Cubic Mn4Ru4Rh4SiGe3 from first principles

This crystal was built from MnRuRhGe (F-43m) by replacing 25% of the Ge by Si in an ordered pattern.

We optimised the atoms and lattice with plane-wave PBEsol in Quantum ESPRESSO, keeping the symmetry. We then ran r2SCAN (VASP) on the result. For comparison we relaxed it with the machine-learned potential PET-OMat-S.

Computing times, on virtual CPUs of a shared Intel Xeon server
Method | k-points | One run
PBEsol (Quantum ESPRESSO) | 5×5×5 | 4.7 min on 8 CPUs
r2SCAN (VASP) | 5×5×5 | not given
PET-OMat-S | n/a | under 1 s on 1 CPU
PBEsol+DMFT (w2dynamics) | 6×6×6 | not given
One run is the wall time to compute the 16-atom cell from scratch, at fixed geometry with those k-points, plus any analysis of its bands, orbitals and charges, which differs between methods. DMFT's k-points and times are for primitive cells, which can have fewer atoms, and one run covers its bands and all the iterations of its loop.

The formation energy's elemental references include antiferromagnetic fcc Mn. The density of states is a broadened average over interpolated bands, and can be 20% or more from the value at the Fermi level itself. The spins were started parallel, and another order may lie lower.

data_Mn4Ru4Rh4SiGe3
_symmetry_space_group_name_H-M 'P-43m'
_symmetry_Int_Tables_number 215
_cell_length_a 5.939
_cell_length_b 5.939
_cell_length_c 5.939
_cell_angle_alpha 90
_cell_angle_beta 90
_cell_angle_gamma 90
loop_
_atom_site_label
_atom_site_fract_x
_atom_site_fract_y
_atom_site_fract_z
Mn1 0 0 0
Mn2 0 0.5 0.5
Si1 0.5 0.5 0.5
Ge1 0 0 0.5
Ru1 0.2535 0.2535 0.2535
Rh1 0.2526 0.2526 0.7474

Formation energy (eV/atom): PBEsol gives −0.379, PET-OMat-S gives −0.388
Spin moment per atom (μB): PBEsol gives 1.00, r2SCAN gives 1.02
Volume per atom (Å³): PBEsol gives 13.10, PET-OMat-S gives 13.63
Bulk modulus (GPa): PET-OMat-S gives 213
Density of states within 0.4 eV of E_F (states/eV per atom): PBEsol gives 0.54, r2SCAN gives 0.47

It has no band gap in PBEsol, and the states at the Fermi level are mainly Ru d, Mn d and Rh d. Dynamical mean-field theory (PBEsol+DMFT in w2dynamics; U = 6 eV and J = 0.76 eV on Mn d; U = 4.5 eV and J = 0.67 eV on Rh d; U = 4.7 eV and J = 0.62 eV on Ru d) describes the paramagnet at 600 K. Such results depend on U and J. The paramagnet is a bad metal, in which d electrons of Mn scatter too strongly to form quasiparticles, so it has no mass enhancement. It has unscreened d moments of up to 3.8 μB.

At 0 K, PET-OMat-S finds no imaginary vibration at the zone centre.